Relaxed structures: Sn

In pure Sn, every Sn atom was replaced by Ge, As or Bi. Each began in the structure of Sn, and the atoms and the lattice relaxed within its symmetry.

Sn (Pm-3m), unstable to distortion according to a learned potential, relaxed in SCAN (GPAW):
{"group": "Pm-3m", "cell": {"a": 3.05}, "sites": [["Sn", "1a", 0, 0, 0]]}

Ge (Pm-3m), relaxed in LDA (ABINIT):
{"group": "Pm-3m", "cell": {"a": 2.646}, "sites": [["Ge", "1a", 0, 0, 0]]}
